Relaxed structures: ScIn2GaN4

In ScIn2GaN4, one Ga atom in 4 was replaced by Cd or Sn. All runs used one cell of 32 atoms, in which the atoms and the lattice relaxed.

ScIn2GaN4 (P3m1), relaxed in PBEsol (VASP):
{"group": "P3m1", "cell": {"a": 3.445, "c": 11.01}, "sites": [["Ga", "1a", 0, 0, 0.7478], ["In", "1a", 0, 0, 0.2546], ["In", "1b", "1/3", "2/3", 0.9898], ["N", "1a", 0, 0, 0.4517], ["N", "1a", 0, 0, 0.9237], ["N", "1b", "1/3", "2/3", 0.1863], ["N", "1b", "1/3", "2/3", 0.6982], ["Sc", "1b", "1/3", "2/3", 0.5071]]}

Cd substituting for Ga in ScIn2GaN4 (P3m1), 1 in 4, spin-polarized, relaxed in PBEsol (VASP):
{"group": "P3m1", "cell": {"a": 6.949, "c": 11.017}, "sites": [["Cd", "1a", 0, 0, 0.2636], ["Ga", "3d", 0.0068, 0.5034, 0.2526], ["In", "1a", 0, 0, 0.7444], ["In", "1c", "2/3", "1/3", 0.0128], ["In", "3d", 0.1677, 0.3354, 0.0078], ["In", "3d", 0.5011, 0.0022, 0.7452], ["N", "1a", 0, 0, 0.0617], ["N", "1a", 0, 0, 0.546], ["N", "1c", "2/3", "1/3", 0.2996], ["N", "1c", "2/3", "1/3", 0.8157], ["N", "3d", 0.001, 0.5005, 0.0751], ["N", "3d", 0.167, 0.3339, 0.8109], ["N", "3d", 0.1826, 0.3652, 0.3068], ["N", "3d", 0.5013, 0.0026, 0.5494], ["Sc", "1c", "2/3", "1/3", 0.4918], ["Sc", "3d", 0.1685, 0.3369, 0.4947]]}

Sn substituting for Ga in ScIn2GaN4 (P3m1), 1 in 4, relaxed in PBEsol (VASP):
{"group": "P3m1", "cell": {"a": 6.941, "c": 11.092}, "sites": [["Ga", "3d", 0.5007, 0.0014, 0.2512], ["In", "1a", 0, 0, 0.7451], ["In", "1c", "2/3", "1/3", 0.0097], ["In", "3d", 0.1688, 0.3377, 0.0055], ["In", "3d", 0.5009, 0.0018, 0.7461], ["N", "1a", 0, 0, 0.0693], ["N", "1a", 0, 0, 0.5446], ["N", "1c", "2/3", "1/3", 0.3022], ["N", "1c", "2/3", "1/3", 0.8143], ["N", "3d", 0.0004, 0.5002, 0.0767], ["N", "3d", 0.1667, 0.3334, 0.8107], ["N", "3d", 0.1736, 0.3471, 0.3058], ["N", "3d", 0.5007, 0.0015, 0.5489], ["Sc", "1c", "2/3", "1/3", 0.4933], ["Sc", "3d", 0.1683, 0.3366, 0.4979], ["Sn", "1a", 0, 0, 0.2566]]}
